Crystal record: TaMoSi4C6 (P3m1)

This crystal was built from WMoSi4C6 (P3m1; itself made from SiC by substitution) by replacing W by Ta.

How was it computed?
Our DFT code relaxed the cell in r2SCAN, with our DFT code's soft PAW datasets, plane waves to 500 eV, Gaussian smearing of 0.1 eV. A copy was also relaxed with the hybrid HSE06 (our DFT code) and PBEsol (our DFT code).

Computing times, on virtual CPUs of a shared AMD EPYC server
Method | k-points | One run
r2SCAN (our DFT code) | 11×11×2 | 52 s on 1 CPU
PBEsol (our DFT code) | 11×11×2 | 27 s on 1 CPU
TM (VASP) | 11×11×2 | not given
LAK (VASP) | 11×11×2 | not given
HSE06 (our DFT code) | 10×10×2 | 76 s on 4 CPUs
HSE12s (our DFT code) | 10×10×2 | 2.4 min on 2 CPUs
RPA@r2SCAN (VASP) | n/a | not given
PBEsol+DMFT (w2dynamics) | 14×14×2 | not given
One run is the wall time to compute the 12-atom cell from scratch, at fixed geometry with those k-points, plus any analysis of its bands, orbitals and charges, which differs between methods. The RPA's time for a cell covers about twenty starts of its program, on the primitive cell and several k-meshes, which count as one run. DMFT's k-points and times are for primitive cells, which can have fewer atoms, and one run covers its bands and all the iterations of its loop.

The formation energy's elemental references include diamond-cubic C. HSE06 tends to make a metal's bands too wide and its moments too large, so a GGA is often nearer to measurement. The density of states is a broadened average over interpolated bands, and can be 20% or more from the value at the Fermi level itself.

Where are the atoms?
Trigonal, P3m1 (No. 156), with a = 3.131 Å, c = 16.131 Å
C 1b (1/3, 2/3, 0.8741), 1b (1/3, 2/3, 0.3758), 1c (2/3, 1/3, 0.7193), 1a (0, 0, 0.2215), 1a (0, 0, 0.5311), 1c (2/3, 1/3, 0.0294)
Si 1c (2/3, 1/3, 0.8381), 1a (0, 0, 0.3398), 1b (1/3, 2/3, 0.4959), 1b (1/3, 2/3, 0.9944)
Mo 1a (0, 0, 0.6631)
Ta 1c (2/3, 1/3, 0.1639)

What does the calculation predict?
Formation energy (eV/atom): r2SCAN gives −0.023, HSE06 gives 0.060, PBEsol gives 0.058
Volume per atom (Å³): r2SCAN gives 11.41, HSE06 gives 11.33, PBEsol gives 11.32
Bulk modulus (GPa): PBEsol gives 219
Density of states within 0.4 eV of E_F (states/eV per atom): r2SCAN gives 0.29, HSE06 gives 0.22, PBEsol gives 0.32
Highest phonon at Γ (cm⁻¹): r2SCAN gives 814, PBEsol gives 799

It has no band gap in r2SCAN, and the states at the Fermi level are mainly Ta d and Mo d. It has none in HSE06 or HSE12s either. Dynamical mean-field theory (PBEsol+DMFT in w2dynamics; U = 3.2 eV and J = 0.53 eV on Mo d) describes the paramagnet at 600 K. Such results depend on U and J. The paramagnet is a Fermi liquid. It has a mass enhancement of 1.1 and no large unscreened d moment.

What is known of its stability?
At 0 K, r2SCAN finds no imaginary vibration at the zone centre. The RPA's numerical error is about 5 meV per atom in a crystal with a clear gap and 15 in one without, or at times three times that, so it doesn't resolve smaller differences. In RPA@r2SCAN (VASP), at the r2SCAN geometry, this crystal's formation energy from the elements is 0.042 eV/atom.